Relaxed structures: Pt2Si

Films of Pt2Si with (100) faces were cut to different thicknesses. Each has the bulk's composition, and bare surfaces. The in-plane lattice was held at the bulk's, and all atoms relaxed.

The (100) surface of Pt2Si (I4/mmm), 3.9 Å film, relaxed in PBEsol (VASP):
6
Lattice="5.9465 0 0 0 3.929 0 0 0 14.9645" pbc="T T F"
Pt 1.581 0 6.508
Pt 4.366 0 6.508
Si 2.973 1.965 6.599
Si 0 0 8.366
Pt 1.392 1.965 8.456
Pt 4.554 1.965 8.456

The (100) surface of Pt2Si (I4/mmm), 5.9 Å film, relaxed in PBEsol (VASP):
9
Lattice="5.9465 0 0 0 3.929 0 0 0 16.929" pbc="T T F"
Si 2.973 1.965 6.499
Pt 1.581 0 6.561
Pt 4.366 0 6.561
Si 0 0 8.465
Pt 1.445 1.965 8.465
Pt 4.501 1.965 8.465
Pt 1.581 0 10.368
Pt 4.366 0 10.368
Si 2.973 1.965 10.43

The (100) surface of Pt2Si (I4/mmm), 7.9 Å film, relaxed in PBEsol (VASP):
12
Lattice="5.9465 0 0 0 3.929 0 0 0 18.8935" pbc="T T F"
Si 2.973 1.965 6.449
Pt 1.585 0 6.543
Pt 4.361 0 6.543
Si 0 0 8.393
Pt 1.484 1.965 8.485
Pt 4.462 1.965 8.485
Pt 1.489 0 10.408
Pt 4.458 0 10.408
Si 2.973 1.965 10.5
Si 0 0 12.445
Pt 1.388 1.965 12.35
Pt 4.558 1.965 12.35

The (100) surface of Pt2Si (I4/mmm), 9.8 Å film, relaxed in PBEsol (VASP):
15
Lattice="5.9465 0 0 0 3.929 0 0 0 20.858" pbc="T T F"
Si 2.973 1.965 6.431
Pt 1.592 0 6.547
Pt 4.355 0 6.547
Si 0 0 8.383
Pt 1.476 1.965 8.476
Pt 4.471 1.965 8.476
Pt 1.467 0 10.429
Pt 4.479 0 10.429
Si 2.973 1.965 10.429
Pt 1.476 1.965 12.382
Pt 4.471 1.965 12.382
Si 0 0 12.475
Pt 1.592 0 14.311
Pt 4.355 0 14.311
Si 2.973 1.965 14.427
